Crystal record: HfPt2Cu (I4/mmm)

HfPt2Cu was modelled from TiPt2Cu (I4/mmm) by replacing Ti by Hf.

How was it computed?
r2SCAN: meta-GGA DFT (our DFT code), gave the structure
HSE06: hybrid DFT (our DFT code), relaxed for itself

Computing times, on virtual CPUs of a shared AMD EPYC server
Method | k-points | One run
r2SCAN (our DFT code) | 14×14×14 | 58 s on 1 CPU
TM (VASP) | 14×14×14 | not given
r2SCAN+SOC (our DFT code) | 14×14×14 | 93 s on 2 CPUs
HISS (our DFT code) | 11×11×11 | 55 s on 8 CPUs
HSE06 (our DFT code) | 11×11×11 | 42 s on 8 CPUs
One run is the wall time to compute the 4-atom cell from scratch, at fixed geometry with those k-points, plus any analysis of its bands, orbitals and charges, which differs between methods.

The plasma energy is the unscreened one, from the bands' slopes on the Fermi surface, which was sampled on a fine grid of its own, and not on the k-mesh. It is not the plasmon's energy, which is shifted by transitions between bands. Among metals that have been measured, Drude fits to optical data mostly come within 10% of such values for simple and noble metals. They are up to about 40% lower for transition metals and their compounds, and lower still for strongly correlated ones. The mean over directions is a root mean square, and can be far from the value in any one direction: here the values in the basal plane and along c differ by a factor of up to 1.5. Spin-orbit coupling can matter with Hf and Pt: in tests on metals with 5d elements, it lowered the plasma energy by 5% typically and 17% at most. The resistivity is only the part that phonons cause in a perfect, ordered crystal, by the Boltzmann equation with harmonic phonons and no thermal expansion. In tests, half of 74 compounds measured 1.1 to 2 times r2SCAN's value, or 1.2 to 2.1 times PBEsol's, in part from their defects. A quarter measured more, carbides often several times as much, and a few about a third less than was computed. Spin-orbit coupling is left out, and can matter with Hf or Pt: in tests with Ta, W, Re, Ir and Pt, leaving it out put the resistivity 4 to 36% low. The mean over directions is the inverse of the mean conductivity, and is near a polycrystal's value. HSE06 tends to make a metal's bands too wide and its moments too large, so a GGA is often nearer to measurement.

Where are the atoms?
Tetragonal, I4/mmm (No. 139), with a = 3.998 Å, c = 7.733 Å
Hf 2a (0, 0, 0)
Cu 2b (0, 0, 1/2)
Pt 4d (0, 1/2, 1/4)

What does the calculation predict?
Method | Formation energy (eV/atom) | Volume per atom (Å³) | Resistivity from phonons at 300 K (mean over directions), in μΩ cm | Drude plasma energy (mean over directions), in eV
r2SCAN | −0.924 | 15.45 | 9.48 | 5.05
HSE06 | −1.005 | 15.50 | n/a | n/a

It has no band gap in r2SCAN, and the states at the Fermi level are mainly Hf d and Pt d. It has none in HISS or HSE06 either.

What is known of its stability?
At 0 K, r2SCAN finds no imaginary vibration in a supercell of 500 atoms.